Computed properties of CuCNTe (R3m)

This crystal was modelled from CuCNS (R3m) by replacing S by Te.

How was it computed?
VASP relaxed the cell in PBEsol, with PBE PAW potentials (C, N, Cu, Te), a 520 eV cutoff, Gaussian smearing of 0.02 eV. That geometry also served for G0W0@PBE (VASP) and PBEsol+U (Quantum ESPRESSO; U = 5 eV on Cu 3d with ortho-atomic projectors). A copy was also relaxed with the machine-learned potential MACE-MPA-0.

Computing times, on virtual CPUs of a shared server
Method | k-points | One run
PBEsol (VASP) | 10×10×10 | not given
PBEsol+U (Quantum ESPRESSO) | 10×10×10 | 2 min on 2 CPUs
r2SCAN (GPAW) | 10×10×10 | not given
B3LYP (VASP) | 5×5×5 | not given
G0W0@PBE (VASP) | 4×4×4 | not given
MACE-MPA-0 | n/a | under 1 s on 1 CPU
One run is the wall time to compute the 4-atom cell from scratch, at fixed geometry with those k-points, plus any analysis of its bands, orbitals and charges, which differs between methods.

The G0W0@PBE gap is rough, as its k-mesh is coarse. Spin-orbit coupling is left out of the properties listed below, though the crystal holds Te. The formation energy's elemental references include diamond-cubic C.

Where are the atoms?
The crystal is trigonal (R3m). Its primitive cell in fractional coordinates:
a, b, c = 4.271, 4.271, 6.283 Å; α, β, γ = 109.87°, 90°, 120°
C 0.1795 0.359 0.5386
N 0.1119 0.2238 0.3357
Te 0.2976 0.5952 0.8927
Cu 0.0037 0.0074 0.0111

Cu has 1 N at 1.88 and 3 Te at 2.56 Å.

What is known of its stability?
At 0 K, PBEsol finds no imaginary vibration at the zone centre. In PBEsol it is unstable against its elements.

What does the calculation predict?
Property | Method and value
Band gap (eV) | PBEsol gives 1.39, G0W0@PBE gives 2.32, PBEsol+U gives 1.56
Formation energy (eV/atom) | PBEsol gives 0.376, MACE-MPA-0 gives 0.244
Volume per atom (Å³) | PBEsol gives 22.83, MACE-MPA-0 gives 23.89
Mean static permittivity | PBEsol gives 6.1
Bulk modulus (GPa) | PBEsol gives 42, MACE-MPA-0 gives 39
Harmonic-mean electron mass (m_e) | PBEsol gives 0.670, PBEsol+U gives 0.677

In PBEsol the gap is indirect; the valence edge is mainly Cu d and Te p.